Relaxed structures: Ga3P2As

Superlattices of Ga3P2As and Ga3Sb2As were built with (100) interfaces. Each has n planes of P and then n of Sb, and n was varied. Indices refer to the conventional cell of the ordered crystal (P-4m2). On the cubic axes of the simpler crystal in which P and As aren't told apart, (100) is of the type {110}. Each stands free: its atoms and lattice relaxed, so the two kinds of layer share one in-plane lattice. The two pure crystals are given unstrained, in the same structure.

Ga3Sb2As (P-4m2), relaxed in PBEsol (VASP):
{"group": "P-4m2", "cell": {"a": 4.228, "c": 17.822}, "sites": [["As", "2g", 0, 0.5, 0.4247], ["Ga", "1a", 0, 0, 0], ["Ga", "1c", 0.5, 0.5, 0.5], ["Ga", "2e", 0, 0, 0.3491], ["Ga", "2f", 0.5, 0.5, 0.1747], ["Sb", "2g", 0, 0.5, 0.0873], ["Sb", "2g", 0, 0.5, 0.7383]]}
